Relaxed structures: Sc2ZnO4

In Sc2ZnO4, one O atom in 16 (site 2 of 4) was replaced by N, F or S. All runs used one cell of 28 atoms, in which the atoms and the lattice relaxed.

Sc2ZnO4 (R3m), relaxed in r2SCAN:
{"group": "R3m", "cell": {"a": 6.233, "c": 14.791}, "sites": [["O", "3a", 0, 0, 0.2584], ["O", "3a", 0, 0, 0.7426], ["O", "9b", 0.0199, 0.51, 0.2537], ["O", "9b", 0.1756, 0.3512, 0.0784], ["Sc", "3a", 0, 0, 0.8788], ["Sc", "9b", 0.0036, 0.5018, 0.0009], ["Zn", "3a", 0, 0, 0.1225], ["Zn", "3a", 0, 0, 0.4988]]}

Sc2ZnO4 (R3m), relaxed in PBEsol:
{"group": "R3m", "cell": {"a": 6.215, "c": 14.713}, "sites": [["O", "3a", 0, 0, 0.2586], ["O", "3a", 0, 0, 0.7427], ["O", "9b", 0.0196, 0.5098, 0.2538], ["O", "9b", 0.1753, 0.3506, 0.0782], ["Sc", "3a", 0, 0, 0.879], ["Sc", "9b", 0.0035, 0.5018, 0.0009], ["Zn", "3a", 0, 0, 0.1224], ["Zn", "3a", 0, 0, 0.4988]]}

Sc2ZnO4 (R3m), relaxed in r2SCAN+rVV10:
{"group": "R3m", "cell": {"a": 6.22, "c": 14.739}, "sites": [["O", "3a", 0, 0, 0.2583], ["O", "3a", 0, 0, 0.7426], ["O", "9b", 0.0202, 0.5101, 0.2535], ["O", "9b", 0.1754, 0.3508, 0.0785], ["Sc", "3a", 0, 0, 0.879], ["Sc", "9b", 0.0035, 0.5018, 0.0009], ["Zn", "3a", 0, 0, 0.1225], ["Zn", "3a", 0, 0, 0.4988]]}

N substituting for O (site 2 of 4) in Sc2ZnO4 (R3m), 1 in 16, spin-polarized, relaxed in r2SCAN:
28
Lattice="-3.1158 5.3967 0 3.1158 5.3967 0 0 -3.5978 -9.9228" pbc="T T T"
Sc -1.541 -0.889 -9.914
Sc 1.541 -0.889 -9.914
Sc 0 1.779 -9.914
O 0 -1.697 -8.782
O -1.47 0.848 -8.782
O 1.47 0.848 -8.782
O 0 3.598 -8.793
Zn 0 7.196 -8.091
Zn 0 0 -7.462
Sc 0 3.598 -6.771
N 0 7.196 -6.157
O 0 1.689 -6.139
O -1.653 4.552 -6.139
O 1.653 4.552 -6.139
Sc -1.549 6.301 -4.92
Sc 1.549 6.301 -4.92
Sc 0 8.985 -4.92
O 0 0 -3.812
O -1.64 2.651 -3.785
O 1.64 2.651 -3.785
O 0 5.492 -3.785
Zn 0 3.598 -3.125
Zn 0 7.196 -2.49
Sc 0 0 -1.783
O -1.462 6.351 -1.191
O 1.462 6.351 -1.191
O 0 8.884 -1.191
O 0 3.598 -1.123

N substituting for O (site 2 of 4) in Sc2ZnO4 (R3m), 1 in 16, spin-polarized, relaxed in PBEsol:
28
Lattice="-3.1058 5.3793 0 3.1058 5.3793 0 0 -3.5862 -9.8673" pbc="T T T"
Sc -1.536 -0.887 -9.859
Sc 1.536 -0.887 -9.859
Sc 0 1.774 -9.859
O 0 -1.696 -8.734
O -1.469 0.848 -8.734
O 1.469 0.848 -8.734
O 0 3.586 -8.744
Zn 0 7.172 -8.027
Zn 0 0 -7.422
Sc 0 3.586 -6.73
O 0 1.685 -6.108
O -1.647 4.537 -6.108
O 1.647 4.537 -6.108
N 0 7.172 -6.108
Sc -1.542 6.282 -4.898
Sc 1.542 6.282 -4.898
Sc 0 8.953 -4.898
O 0 0 -3.791
O -1.631 2.644 -3.767
O 1.631 2.644 -3.767
O 0 5.47 -3.767
Zn 0 3.586 -3.109
Zn 0 7.172 -2.479
Sc 0 0 -1.772
O -1.459 6.33 -1.183
O 1.459 6.33 -1.183
O 0 8.857 -1.183
O 0 3.586 -1.113

N substituting for O (site 2 of 4) in Sc2ZnO4 (R3m), 1 in 16, spin-polarized, relaxed in r2SCAN+rVV10:
28
Lattice="-3.1092 5.3852 0 3.1092 5.3852 0 0 -3.5901 -9.889" pbc="T T T"
Sc -1.538 -0.888 -9.881
Sc 1.538 -0.888 -9.881
Sc 0 1.776 -9.881
O 0 -1.696 -8.75
O -1.468 0.848 -8.75
O 1.468 0.848 -8.75
O 0 3.59 -8.763
Zn 0 7.18 -8.064
Zn 0 0 -7.436
Sc 0 3.59 -6.746
O 0 1.684 -6.12
O -1.651 4.543 -6.12
O 1.651 4.543 -6.12
N 0 7.18 -6.136
Sc -1.546 6.288 -4.904
Sc 1.546 6.288 -4.904
Sc 0 8.966 -4.904
O 0 0 -3.798
O -1.635 2.646 -3.77
O 1.635 2.646 -3.77
O 0 5.478 -3.77
Zn 0 3.59 -3.115
Zn 0 7.18 -2.482
Sc 0 0 -1.775
O -1.458 6.339 -1.189
O 1.458 6.339 -1.189
O 0 8.864 -1.189
O 0 3.59 -1.12

F substituting for O (site 2 of 4) in Sc2ZnO4 (R3m), 1 in 16, relaxed in r2SCAN:
28
Lattice="-3.1196 5.4033 0 3.1196 5.4033 0 0 -3.6022 -9.9648" pbc="T T T"
Sc -1.546 -0.893 -9.961
Sc 1.546 -0.893 -9.961
Sc 0 1.785 -9.961
O 0 -1.69 -8.781
O -1.464 0.845 -8.781
O 1.464 0.845 -8.781
O 0 3.602 -8.831
Zn 0 7.204 -8.452
Zn 0 0 -7.468
Sc 0 3.602 -6.804
O 0 1.693 -6.156
O -1.653 4.557 -6.156
O 1.653 4.557 -6.156
F 0 7.204 -6.149
Sc 0 -1.773 -4.914
Sc -1.536 0.887 -4.914
Sc 1.536 0.887 -4.914
O 0 0 -3.822
O -1.652 2.648 -3.802
O 1.652 2.648 -3.802
O 0 5.51 -3.802
Zn 0 3.602 -3.14
Zn 0 7.204 -2.496
Sc 0 0 -1.797
O -1.468 6.357 -1.177
O 1.468 6.357 -1.177
O 0 8.899 -1.177
O 0 3.602 -1.121

F substituting for O (site 2 of 4) in Sc2ZnO4 (R3m), 1 in 16, relaxed in PBEsol:
28
Lattice="-3.1123 5.3907 0 3.1123 5.3907 0 0 -3.5938 -9.9144" pbc="T T T"
Sc -1.542 -0.89 -9.91
Sc 1.542 -0.89 -9.91
Sc 0 1.78 -9.91
O 0 3.594 -8.783
O 0 -1.682 -8.74
O -1.456 0.841 -8.74
O 1.456 0.841 -8.74
Zn 0 7.188 -8.439
Zn 0 0 -7.428
Sc 0 3.594 -6.763
O 0 1.693 -6.118
O -1.646 4.544 -6.118
O 1.646 4.544 -6.118
F 0 7.188 -6.116
Sc 0 -1.769 -4.888
Sc -1.532 0.885 -4.888
Sc 1.532 0.885 -4.888
O 0 0 -3.8
O -1.647 2.643 -3.79
O 1.647 2.643 -3.79
O 0 5.496 -3.79
Zn 0 3.594 -3.123
Zn 0 7.188 -2.484
Sc 0 0 -1.777
O -1.466 6.341 -1.17
O 1.466 6.341 -1.17
O 0 8.88 -1.17
O 0 3.594 -1.114

F substituting for O (site 2 of 4) in Sc2ZnO4 (R3m), 1 in 16, relaxed in r2SCAN+rVV10:
28
Lattice="-3.113 5.3919 0 3.113 5.3919 0 0 -3.5946 -9.9235" pbc="T T T"
Sc -1.543 -0.891 -9.919
Sc 1.543 -0.891 -9.919
Sc 0 1.782 -9.919
O 0 3.595 -8.794
O 0 -1.688 -8.741
O -1.462 0.844 -8.741
O 1.462 0.844 -8.741
Zn 0 7.189 -8.404
Zn 0 0 -7.438
Sc 0 3.595 -6.773
O 0 1.689 -6.134
O -1.65 4.547 -6.134
O 1.65 4.547 -6.134
F 0 7.189 -6.135
Sc 0 -1.77 -4.895
Sc -1.533 0.885 -4.895
Sc 1.533 0.885 -4.895
O 0 0 -3.805
O -1.647 2.644 -3.785
O 1.647 2.644 -3.785
O 0 5.496 -3.785
Zn 0 3.595 -3.126
Zn 0 7.189 -2.487
Sc 0 0 -1.788
O -1.463 6.344 -1.174
O 1.463 6.344 -1.174
O 0 8.879 -1.174
O 0 3.595 -1.118

S substituting for O (site 2 of 4) in Sc2ZnO4 (R3m), 1 in 16, relaxed in r2SCAN:
28
Lattice="-3.1376 5.4345 0 3.1376 5.4345 0 0 -3.623 -10.1131" pbc="T T T"
O 0 -1.667 -9.017
O -1.443 0.833 -9.017
O 1.443 0.833 -9.017
O 0 3.623 -8.947
Zn 0 7.246 -8.709
Zn 0 0 -7.536
Sc 0 3.623 -6.867
S 0 7.246 -6.509
O 0 1.695 -6.173
O -1.669 4.587 -6.173
O 1.669 4.587 -6.173
Sc -1.599 6.322 -4.919
Sc 1.599 6.322 -4.919
Sc 0 9.093 -4.919
O 0 0 -3.811
O -1.665 2.662 -3.811
O 1.665 2.662 -3.811
O 0 5.545 -3.811
Zn 0 3.623 -3.163
Zn 0 7.246 -2.517
Sc 0 0 -1.801
O 0 3.623 -1.163
O -1.481 6.391 -1.2
O 1.481 6.391 -1.2
O 0 8.957 -1.2
Sc -1.55 2.728 -0.01
Sc 1.55 2.728 -0.01
Sc 0 5.412 -0.01

S substituting for O (site 2 of 4) in Sc2ZnO4 (R3m), 1 in 16, relaxed in PBEsol:
28
Lattice="-3.1261 5.4146 0 3.1261 5.4146 0 0 -3.6097 -10.0636" pbc="T T T"
O 0 -1.66 -8.972
O -1.437 0.83 -8.972
O 1.437 0.83 -8.972
O 0 3.61 -8.904
Zn 0 7.219 -8.67
Zn 0 0 -7.495
Sc 0 3.61 -6.833
S 0 7.219 -6.476
O 0 1.692 -6.143
O -1.66 4.568 -6.143
O 1.66 4.568 -6.143
Sc -1.593 6.3 -4.894
Sc 1.593 6.3 -4.894
Sc 0 9.059 -4.894
O 0 0 -3.792
O -1.657 2.653 -3.796
O 1.657 2.653 -3.796
O 0 5.523 -3.796
Zn 0 3.61 -3.149
Zn 0 7.219 -2.505
Sc 0 0 -1.789
O 0 3.61 -1.155
O -1.477 6.367 -1.193
O 1.477 6.367 -1.193
O 0 8.925 -1.193
Sc -1.545 2.718 -0.01
Sc 1.545 2.718 -0.01
Sc 0 5.393 -0.01

S substituting for O (site 2 of 4) in Sc2ZnO4 (R3m), 1 in 16, relaxed in r2SCAN+rVV10:
28
Lattice="-3.1304 5.422 0 3.1304 5.422 0 0 -3.6147 -10.0806" pbc="T T T"
O 0 -1.663 -8.984
O -1.44 0.831 -8.984
O 1.44 0.831 -8.984
O 0 3.615 -8.919
Zn 0 7.229 -8.689
Zn 0 0 -7.512
Sc 0 3.615 -6.845
S 0 7.229 -6.493
O 0 1.691 -6.154
O -1.666 4.577 -6.154
O 1.666 4.577 -6.154
Sc -1.596 6.308 -4.904
Sc 1.596 6.308 -4.904
Sc 0 9.072 -4.904
O 0 0 -3.798
O -1.66 2.656 -3.796
O 1.66 2.656 -3.796
O 0 5.531 -3.796
Zn 0 3.615 -3.154
Zn 0 7.229 -2.508
Sc 0 0 -1.795
O 0 3.615 -1.16
O -1.477 6.377 -1.197
O 1.477 6.377 -1.197
O 0 8.935 -1.197
Sc -1.547 2.722 -0.01
Sc 1.547 2.722 -0.01
Sc 0 5.4 -0.01
